Relaxed structures: NbP

Biaxial strain was applied to NbP in the (10-10) plane. Positive strain is tensile. The atoms and the rest of the lattice relaxed, so that the only stress is the imposed one.

NbP (P-6m2), relaxed in SCAN (GPAW):
{"group": "P-6m2", "cell": {"a": 3.323, "c": 3.322}, "sites": [["Nb", "1e", "2/3", "1/3", 0], ["P", "1b", 0, 0, 0.5]]}

NbP (P-6m2), relaxed in optB88-vdW (SIESTA):
{"group": "P-6m2", "cell": {"a": 3.351, "c": 3.352}, "sites": [["Nb", "1e", "2/3", "1/3", 0], ["P", "1b", 0, 0, 0.5]]}

NbP (P-6m2), -0.75% biaxial strain in the (10-10) plane, relaxed in r2SCAN (VASP):
{"group": "Amm2", "cell": {"a": 3.298, "b": 3.307, "c": 5.811}, "sites": [["Nb", "2a", 0, 0, 0.0007], ["P", "2b", 0.5, 0, 0.3326]]}

NbP (P-6m2), -0.75% biaxial strain in the (10-10) plane, relaxed in PBEsol (VASP):
{"group": "Amm2", "cell": {"a": 3.295, "b": 3.266, "c": 5.741}, "sites": [["Nb", "2a", 0, 0, 0.9991], ["P", "2b", 0.5, 0, 0.6675]]}

NbP (P-6m2), -0.75% biaxial strain in the (10-10) plane, relaxed in SCAN (GPAW):
{"group": "Amm2", "cell": {"a": 3.297, "b": 3.298, "c": 5.797}, "sites": [["Nb", "2a", 0, 0, 0.0008], ["P", "2b", 0.5, 0, 0.3325]]}

NbP (P-6m2), -0.75% biaxial strain in the (10-10) plane, relaxed in optB88-vdW (SIESTA):
{"group": "Amm2", "cell": {"a": 3.327, "b": 3.326, "c": 5.848}, "sites": [["Nb", "2a", 0, 0, 0.9991], ["P", "2b", 0.5, 0, 0.6675]]}

NbP (P-6m2), -1.5% biaxial strain in the (10-10) plane, relaxed in r2SCAN (VASP):
{"group": "Amm2", "cell": {"a": 3.273, "b": 3.282, "c": 5.854}, "sites": [["Nb", "2a", 0, 0, 0.0016], ["P", "2b", 0.5, 0, 0.3318]]}

NbP (P-6m2), -1.5% biaxial strain in the (10-10) plane, relaxed in PBEsol (VASP):
{"group": "Amm2", "cell": {"a": 3.27, "b": 3.241, "c": 5.787}, "sites": [["Nb", "2a", 0, 0, 0.9982], ["P", "2b", 0.5, 0, 0.6685]]}

NbP (P-6m2), -1.5% biaxial strain in the (10-10) plane, relaxed in SCAN (GPAW):
{"group": "Amm2", "cell": {"a": 3.273, "b": 3.273, "c": 5.843}, "sites": [["Nb", "2a", 0, 0, 0.0017], ["P", "2b", 0.5, 0, 0.3317]]}

NbP (P-6m2), -1.5% biaxial strain in the (10-10) plane, relaxed in optB88-vdW (SIESTA):
{"group": "Amm2", "cell": {"a": 3.302, "b": 3.301, "c": 5.893}, "sites": [["Nb", "2a", 0, 0, 0.9982], ["P", "2b", 0.5, 0, 0.6684]]}

NbP (P-6m2), -2.25% biaxial strain in the (10-10) plane, relaxed in r2SCAN (VASP):
{"group": "Amm2", "cell": {"a": 3.248, "b": 3.257, "c": 5.898}, "sites": [["Nb", "2a", 0, 0, 0.0024], ["P", "2b", 0.5, 0, 0.3309]]}

NbP (P-6m2), -2.25% biaxial strain in the (10-10) plane, relaxed in PBEsol (VASP):
{"group": "Amm2", "cell": {"a": 3.245, "b": 3.216, "c": 5.832}, "sites": [["Nb", "2a", 0, 0, 0.9973], ["P", "2b", 0.5, 0, 0.6694]]}

NbP (P-6m2), -2.25% biaxial strain in the (10-10) plane, relaxed in LDA (GPAW):
{"group": "Amm2", "cell": {"a": 3.222, "b": 3.201, "c": 5.805}, "sites": [["Nb", "2a", 0, 0, 0.9973], ["P", "2b", 0.5, 0, 0.6694]]}

NbP (P-6m2), -2.25% biaxial strain in the (10-10) plane, relaxed in SCAN (GPAW):
{"group": "Amm2", "cell": {"a": 3.248, "b": 3.248, "c": 5.888}, "sites": [["Nb", "2a", 0, 0, 0.0025], ["P", "2b", 0.5, 0, 0.3308]]}

NbP (P-6m2), -2.25% biaxial strain in the (10-10) plane, relaxed in optB88-vdW (SIESTA):
{"group": "Amm2", "cell": {"a": 3.276, "b": 3.276, "c": 5.937}, "sites": [["Nb", "2a", 0, 0, 0.9974], ["P", "2b", 0.5, 0, 0.6693]]}

NbP (P-6m2), -2.25% biaxial strain in the (10-10) plane, other dimensions held, relaxed in r2SCAN (VASP):
{"group": "Amm2", "cell": {"a": 3.248, "b": 3.257, "c": 5.772}, "sites": [["Nb", "2a", 0, 0, 0.0013], ["P", "2b", 0.5, 0, 0.332]]}

NbP (P-6m2), -2.25% biaxial strain in the (10-10) plane, other dimensions held, relaxed in PBEsol (VASP):
{"group": "Amm2", "cell": {"a": 3.245, "b": 3.216, "c": 5.699}, "sites": [["Nb", "2a", 0, 0, 0.9985], ["P", "2b", 0.5, 0, 0.6681]]}

NbP (P-6m2), -2.25% biaxial strain in the (10-10) plane, other dimensions held, relaxed in SCAN (GPAW):
{"group": "Amm2", "cell": {"a": 3.248, "b": 3.248, "c": 5.755}, "sites": [["Nb", "2a", 0, 0, 0.0014], ["P", "2b", 0.5, 0, 0.332]]}

NbP (P-6m2), -2.25% biaxial strain in the (10-10) plane, other dimensions held, relaxed in optB88-vdW (SIESTA):
{"group": "Amm2", "cell": {"a": 3.276, "b": 3.276, "c": 5.804}, "sites": [["Nb", "2a", 0, 0, 0.9986], ["P", "2b", 0.5, 0, 0.6681]]}
